Orthorhombic Nb4WB6 from first principles

This crystal was derived from Ta4VB6 (Cmmm) by replacing Ta by Nb, then replacing V by W.

Structure relaxed by r2SCAN in the program VASP. Relaxed separately: the machine-learned potential PET-OMat-S.

Computing times, on virtual CPUs of a shared Intel Xeon server
Method | k-points | One run
r2SCAN (VASP) | 10×10×10 | not given
r2SCAN (GPAW) | 10×10×10 | 21 min on 8 CPUs
MS0 (VASP) | 10×10×10 | not given
RPA@PBEsol (VASP) | n/a | not given
PET-OMat-S | n/a | under 1 s on 1 CPU
One run is the wall time to compute the 11-atom cell from scratch, at fixed geometry with those k-points, plus any analysis of its bands, orbitals and charges, which differs between methods. The RPA's time for a cell covers about twenty starts of its program, on the primitive cell and several k-meshes, which count as one run.

The density of states is a broadened average over interpolated bands, and can be 20% or more from the value at the Fermi level itself.

data_Nb4WB6
_symmetry_space_group_name_H-M 'Cmmm'
_symmetry_Int_Tables_number 65
_cell_length_a 3.147
_cell_length_b 22.643
_cell_length_c 3.281
_cell_angle_alpha 90
_cell_angle_beta 90
_cell_angle_gamma 90
loop_
_atom_site_label
_atom_site_fract_x
_atom_site_fract_y
_atom_site_fract_z
B1 0 0.2733 0
B2 0 0.0809 0.5
B3 0 0.4612 0.5
W1 0 0 0
Nb1 0 0.3869 0
Nb2 0 0.1939 0.5

Property | r2SCAN | PET-OMat-S
Formation energy (eV/atom) | −0.672 | −0.614
Volume per atom (Å³) | 10.63 | 10.80
Bulk modulus (GPa) | n/a | 266
Density of states within 0.4 eV of E_F (states/eV per atom) | 0.31 | n/a

It has no band gap in r2SCAN, and the states at the Fermi level are mainly Nb d and W d.

At 0 K, PET-OMat-S finds no imaginary vibration in a supercell of 44 atoms. The RPA's numerical error is about 5 meV per atom in a crystal with a clear gap and 15 in one without (40 in a magnetic metal), or at times three times that, so it doesn't resolve smaller differences. In RPA@PBEsol (VASP), at the r2SCAN geometry and so with some strain energy, this crystal's formation energy from the elements is −0.666 eV/atom.